Relaxed structures: In2GeSiO7

In In2GeSiO7, every In atom was replaced by Al, Sc, Ga or La. Each began in the structure of In2GeSiO7, and the atoms and the lattice relaxed within its symmetry.

Al2GeSiO7 (Cm), relaxed in r2SCAN:
{"group": "Cm", "cell": {"a": 6.35, "b": 7.811, "c": 4.915, "beta": 109.78}, "sites": [["Al", "4b", 0.0413, 0.3097, 0.9627], ["Ge", "2a", 0.2466, 0.5, 0.586], ["O", "2a", 0.0229, 0, 0.5908], ["O", "2a", 0.089, 0.5, 0.2083], ["O", "2a", 0.4414, 0, 0.6871], ["O", "4b", 0.1873, 0.1704, 0.2361], ["O", "4b", 0.2739, 0.3119, 0.8082], ["Si", "2a", 0.195, 0, 0.4138]]}

Ga2GeSiO7 (Cm), relaxed in r2SCAN:
{"group": "Cm", "cell": {"a": 6.46, "b": 8.027, "c": 4.93, "beta": 108.7}, "sites": [["Ga", "4b", 0.0318, 0.3081, 0.9672], ["Ge", "2a", 0.2527, 0.5, 0.5874], ["O", "2a", 0.0206, 0, 0.5793], ["O", "2a", 0.0915, 0.5, 0.2212], ["O", "2a", 0.4342, 0, 0.6879], ["O", "4b", 0.1994, 0.1665, 0.2368], ["O", "4b", 0.2695, 0.3173, 0.8012], ["Si", "2a", 0.1995, 0, 0.4139]]}

La2GeSiO7 (Cm), relaxed in r2SCAN:
{"group": "Cm", "cell": {"a": 7.355, "b": 9.555, "c": 4.868, "beta": 101.02}, "sites": [["Ge", "2a", 0.2854, 0.5, 0.5825], ["La", "4b", 0.4972, 0.1979, 0.0036], ["O", "2a", 0.0112, 0, 0.5055], ["O", "2a", 0.1282, 0.5, 0.2676], ["O", "2a", 0.3737, 0, 0.7065], ["O", "4b", 0.2352, 0.1408, 0.2336], ["O", "4b", 0.2593, 0.3487, 0.7722], ["Si", "2a", 0.2181, 0, 0.4191]]}

La2GeSiO7 (Cm), held on the lattice of In2GeSiO7, relaxed in r2SCAN:
{"group": "Cm", "cell": {"a": 6.656, "b": 8.73, "c": 4.829, "beta": 102.5}, "sites": [["Ge", "2a", 0.2591, 0.5, 0.5486], ["La", "4b", 0.483, 0.2219, 0.0044], ["O", "2a", 0.0324, 0, 0.6365], ["O", "2a", 0.2112, 0.5, 0.1831], ["O", "2a", 0.4048, 0, 0.7474], ["O", "4b", 0.2032, 0.3251, 0.6808], ["O", "4b", 0.2473, 0.1414, 0.2701], ["Si", "2a", 0.2254, 0, 0.4737]]}

La2GeSiO7 (Cm), held on the lattice of In2GeSiO7, relaxed in PBEsol:
{"group": "Cm", "cell": {"a": 6.59, "b": 8.767, "c": 4.846, "beta": 101.97}, "sites": [["Ge", "2a", 0.2564, 0.5, 0.5594], ["La", "4b", 0.4824, 0.2163, 0.0053], ["O", "2a", 0.0355, 0, 0.6459], ["O", "2a", 0.2037, 0.5, 0.1923], ["O", "2a", 0.4177, 0, 0.7251], ["O", "4b", 0.2107, 0.3207, 0.6877], ["O", "4b", 0.2389, 0.1414, 0.2614], ["Si", "2a", 0.2227, 0, 0.4684]]}
